Trigonal In6As3Sb2P from first principles

In6As3Sb2P was derived from In2AsSb (P3m1; itself made from InAs by substitution) by replacing 33.3% of the Sb by P in an ordered pattern.

How was it computed?
We optimised the atoms and lattice with plane-wave PBEsol in our DFT code, keeping the symmetry. We then ran the hybrid PBEsol0 (VASP) on the result. For comparison we relaxed it with the machine-learned potential PET-OMAD-S+D3(BJ).

Computing times, on virtual CPUs of a shared Intel Xeon (Granite Rapids) server
Method | k-points | One run
PBEsol (our DFT code) | 4×4×4 | 2 min on 1 CPU
r2SCAN+D3(BJ) (our DFT code) | 4×4×4 | 59 s on 1 CPU
PBEsol0 (VASP) | 2×2×2 | not given
PET-OMAD-S+D3(BJ) | n/a | under 1 s on 1 CPU
One run is the wall time to compute the 12-atom cell from scratch, at fixed geometry with those k-points, plus any analysis of its bands, orbitals and charges, which differs between methods.

The formation energy's elemental references include orthorhombic P.

Where are the atoms?
The crystal is trigonal (P31m). Its primitive cell in extended XYZ format, in Å:
12
Lattice="0 0 7.1812 0 7.5683 0 -6.5544 -3.7842 0" pbc="T T T"
As -6.505 -3.756 6.289
As -4.37 -0.057 6.289
As -2.234 3.813 6.289
In -6.4 -3.695 3.648
In -4.37 -0.178 3.648
In -2.339 3.873 3.648
In -4.37 -2.523 0.114
In -2.185 1.261 7.051
In 0 5.046 7.051
P -4.37 -2.523 2.691
Sb -2.185 1.261 2.684
Sb 0 5.046 2.684

What is known of its stability?
At 0 K, PBEsol finds no imaginary vibration at the zone centre. Its PBEsol energy of mixing from In2AsSb and In2AsP in the P3m1 structure is −5 meV/atom.

What does the calculation predict?
Method | Band gap (eV) | Formation energy (eV/atom) | Volume per atom (Å³) | Bulk modulus (GPa)
PBEsol | 0.00 | −0.135 | 29.69 | 52
PBEsol0 | 0.93 | n/a | n/a | n/a
PET-OMAD-S+D3(BJ) | n/a | −0.071 | 28.72 | 55

It has no band gap in PBEsol. r2SCAN+D3(BJ) in our DFT code disagrees on the formation energy, giving −0.292 eV/atom.